Relaxed structures: MgAl2S2Se2

The amount of Cl in MgAl2S2Se2 was varied, by putting it in place of one S atom in cells of 28 and 14 atoms. In each cell the atoms and the lattice relaxed.

Cl substituting for S in MgAl2S2Se2 (I41md), 12.5% Cl, relaxed in PBEsol (VASP):
28
Lattice="0 -7.3885 0.0622 -7.4562 0 0 0 0.0898 -10.4181" pbc="T T T"
Mg 0 -3.66 -10.288
Se -3.728 -1.648 -9.231
Al -5.62 0.052 -9.166
Al -1.836 0.052 -9.166
Se -3.728 -5.593 -9.077
S 0 -5.705 -8.987
S 0 -1.581 -9.033
Mg -3.728 -3.543 -7.581
Se -5.738 -7.323 -6.579
Se -1.718 -7.323 -6.579
Al 0 -5.438 -6.554
Al 0 -1.79 -6.592
S -5.828 -3.603 -6.37
S -1.628 -3.603 -6.37
Mg -3.728 -0.133 -5.16
Se 0 -5.339 -4.011
Se 0 -1.778 -3.988
Al -5.709 -3.527 -3.942
Al -1.747 -3.527 -3.942
Cl -3.728 -5.47 -3.845
S -3.728 -2.13 -3.806
Mg 0 -7.194 -2.292
Se -5.442 -3.748 -1.436
Se -2.014 -3.748 -1.436
Al -3.728 -1.855 -1.33
S -5.347 -0.002 -1.193
S -2.109 -0.002 -1.193
Al -3.728 -5.586 -1.104

Cl substituting for S in MgAl2S2Se2 (I41md), 25% Cl, relaxed in PBEsol (VASP):
14
Lattice="0 7.335 -0.1211 7.4588 0 0 -3.7294 3.7541 -5.3491" pbc="T T T"
Mg 3.729 7.222 -5.398
Se 0 9.361 -4.297
Al -1.768 3.832 -4.094
Al 1.768 3.832 -4.094
Se 0 5.595 -4.078
Cl 3.729 9.26 -4.125
S 3.729 5.274 -3.961
Mg 0 7.609 -2.479
Se 2.006 3.643 -1.575
Se 5.452 3.643 -1.575
Al 3.729 5.529 -1.487
S 2.097 7.355 -1.305
S 5.362 7.355 -1.305
Al 3.729 1.823 -1.22
